Monoclinic HgCd7S6Se2 from first principles

HgCd7S6Se2 was modelled from HgZn7S6Se2 (Cm; itself made from ZnS by substitution) by replacing Zn by Cd.

Method
Structure relaxed by PBE in a DFT program. Also run on that structure: the hybrid HSE06. Relaxed separately: the machine-learned potential SevenNet-l3i5+D3(BJ).

Computing times, on virtual CPUs of a shared Intel Xeon (Granite Rapids) server
Method | k-points | One run
PBE | 6×6×4 | 3.3 min on 4 CPUs
r2SCAN | 6×6×4 | 6.4 min on 4 CPUs
HSE06 | 3×3×2 | 11 min on 2 CPUs
SevenNet-l3i5+D3(BJ) | n/a | under 1 s on 1 CPU
One run is the wall time to compute the 16-atom cell from scratch, at fixed geometry with those k-points, plus any analysis of its bands, orbitals and charges, which differs between methods.

Spin-orbit coupling is left out of the properties listed below, though the crystal holds Hg. The formation energy's elemental references include the S8 molecule.

Structure
data_HgCd7S6Se2
_symmetry_space_group_name_H-M 'Cm'
_symmetry_Int_Tables_number 8
_cell_length_a 28.641
_cell_length_b 4.248
_cell_length_c 7.356
_cell_angle_alpha 90
_cell_angle_beta 104.86
_cell_angle_gamma 90
loop_
_atom_site_label
_atom_site_fract_x
_atom_site_fract_y
_atom_site_fract_z
S1 0.5931 0 0.9243
S2 0.2191 0 0.8926
S3 0.7184 0 0.3784
S4 0.9699 0 0.6372
S5 0.8446 0 0.1775
S6 0.4687 0 0.1348
Cd1 0.4995 0 0.8331
Cd2 0.1258 0 0.8031
Cd3 0.9976 0 0.3303
Cd4 0.6257 0 0.2816
Cd5 0.877 0 0.5363
Cd6 0.7515 0 0.0837
Cd7 0.3758 0 0.0499
Se1 0.0939 0 0.4292
Se2 0.3435 0 0.6775
Hg1 0.2458 0 0.5806

Stability
At 0 K, SevenNet-l3i5+D3(BJ) finds no imaginary vibration in a supercell of 32 atoms.

Properties
Property | PBE | HSE06 | SevenNet-l3i5+D3(BJ)
Band gap (eV) | 0.62 | 1.57 | n/a
Formation energy (eV/atom) | −0.585 | n/a | −0.587
Volume per atom (Å³) | 27.03 | n/a | 26.25
Bulk modulus (GPa) | n/a | n/a | 55

In PBE the gap is direct; the valence edge is mainly S p and Se p; the conduction edge is mainly Cd s and S s.